PtHg3Se3Te (P4/mmm)

This crystal was modelled from SnGe3Se3Te (P4/mmm; itself made from GeSe by substitution) by replacing Sn by Pt, then replacing Ge by Hg.

Method
PBEsol: plane-wave DFT (GPAW), gave the structure
PET-MAD-S 1.6: machine-learned potential, relaxed for itself

Computing times, on virtual CPUs of a shared server
Method | k-points | One run
PBEsol (GPAW) | 7×7×7 | 2.1 min on 2 CPUs
PET-MAD-S 1.6 | n/a | under 1 s on 1 CPU
One run is the wall time to compute the 8-atom cell from scratch, at fixed geometry with those k-points, plus any analysis of its bands, orbitals and charges, which differs between methods.

A machine-learned potential finds that this structure, once disturbed, distorts and gains at least 63 meV per atom. The density of states is a broadened average over interpolated bands, and can be 20% or more from the value at the Fermi level itself. In a related crystal, the density of states at E_F still moved on a denser k-mesh.

Structure
The crystal is tetragonal, P4/mmm (No. 123), with a = 5.657 Å, c = 5.588 Å. Its sites are Hg 1a (0, 0, 0), 2e (0, 1/2, 1/2); Se 1b (0, 0, 1/2), 2f (0, 1/2, 0); Pt 1c (1/2, 1/2, 0); Te 1d (1/2, 1/2, 1/2).

Properties
Property | Method and value
Formation energy (eV/atom) | PBEsol gives −0.044, PET-MAD-S 1.6 gives 0.006
Volume per atom (Å³) | PBEsol gives 22.35, PET-MAD-S 1.6 gives 23.33
Bulk modulus (GPa) | PET-MAD-S 1.6 gives 65
Density of states at E_F (states/eV per atom) | PBEsol gives 0.45

It has no band gap in PBEsol.

Stability
At 0 K, PET-MAD-S 1.6 finds it unstable, with imaginary vibration at the zone centre (down to 85i cm⁻¹).